Crystal record: HoFe3B4O12 (R32)

The starting structure is Materials Project mp-1212083.

VASP relaxed the atoms and the lattice in PBE+U, with PBE PAW potentials (B, O, Fe_pv, Ho_3), a 520 eV cutoff, Gaussian smearing of 0.05 eV, U = 5.3 eV on Fe d and 4×4×4 k-points along the computed cell's own vectors. r2SCAN was run once at that geometry, with no U, from the same starting spins. The spins are collinear and spin–orbit coupling is left out, so no moment has an orbital part. An atom's moment is the part within a sphere round it, so the atoms' moments needn't add up to the cell's. In a test, such moments on V to Ni lay typically 0.2 to 0.4 μB from measured ordered moments. In a test, a search of spin orders like the one below ended with antiparallel spins for three in four known antiferromagnets, and with parallel ones for seven in eight ferromagnets.

Computing times, on virtual CPUs of a shared server
Method | k-points | Work | Runs | Total CPU time
PBE+U (VASP) | 4×4×4 | 1 cell of 20 atoms, relaxed | 5 | 74 min
r2SCAN (VASP) | 4×4×4 | 1 cell of 20 atoms, fixed geometry | 1 | 41 min
A total includes any relaxation, mostly from another method's geometry, and further runs for band edges, spin states, other properties or references, whose cells and meshes can differ.

The 4f electrons of Ho are frozen in the core, as in Ho³⁺, so no computed moment includes theirs. By Hund's rules the free ion has 10 μB, from spin and orbit together, and a crystal's field can lower that. The PBE+U formation energy is against the pure elements, each relaxed by the same method but with no U on Fe. It includes the fitted corrections of Wang et al. (2021) that the Materials Project uses: −0.687 eV for each O and −2.256 eV for each Fe. In a test on known compounds, such values lay typically 0.05 eV per atom from measured enthalpies, and over 0.18 in one case of ten. It doesn't show whether the crystal is stable against other compounds.

Property | Method and value
Net spin moment of the 20-atom cell, without the 4f electrons of Ho | PBE+U gives 5.00 μB, r2SCAN gives 5.00 μB
Formation energy | PBE+U gives −2.587 eV/atom
Volume | PBE+U gives 10.21 Å³ per atom

In PBE+U the state given has antiparallel spins that don't cancel, and a gap at the computed k-points. Its spins started with sizes of 5 μB on Fe. The crystal was first relaxed from a start with parallel spins, and one other pattern of signs was then tried at that geometry. That lay 17 meV per atom of Fe below the first state, so it was relaxed in its turn and is the one given. The first had parallel spins, with a net moment of 15.00 μB for this cell. An order that wasn't tried may lie lower. The relaxation kept the symmetry of the atoms and their starting spins. Any distortions of under 0.02 Å were then averaged out.

The crystal is trigonal (R32). Its 20-atom cell in JSON:
{"lattice_angstrom": [[4.8079, 2.7758, 2.5489], [-4.8079, 2.7758, 2.5489], [0.0, -5.5517, 2.5489]], "species": ["B", "B", "B", "B", "O", "O", "O", "O", "O", "O", "O", "O", "O", "O", "O", "O", "Fe", "Fe", "Fe", "Ho"], "fractional": [[0.5503, 0.0, 0.4497], [0.0, 0.4497, 0.5503], [0.4497, 0.5503, 0.0], [0.0, 0.0, 0.0], [0.5291, 0.1344, 0.2972], [0.1344, 0.2972, 0.5291], [0.8656, 0.4709, 0.7028], [0.2972, 0.5291, 0.1344], [0.7028, 0.8656, 0.4709], [0.4709, 0.7028, 0.8656], [0.1439, 0.0, 0.8561], [0.0, 0.8561, 0.1439], [0.8561, 0.1439, 0.0], [0.4067, 0.0, 0.5933], [0.0, 0.5933, 0.4067], [0.5933, 0.4067, 0.0], [0.9513, 0.5, 0.0487], [0.5, 0.0487, 0.9513], [0.0487, 0.9513, 0.5], [0.5, 0.5, 0.5]]}

Spin moments in μB, without the 4f electrons of Ho, in the same order of atoms:
PBE+U: 0.00 0.00 0.02 0.01 0.08 −0.07 0.08 0.08 −0.07 0.08 0.00 0.00 0.15 0.00 0.00 0.14 4.36 4.36 −4.35 0.01
r2SCAN: 0.00 0.00 0.02 0.01 0.10 −0.10 0.10 0.10 −0.10 0.10 0.01 0.01 0.19 0.00 0.00 0.17 4.20 4.20 −4.19 0.01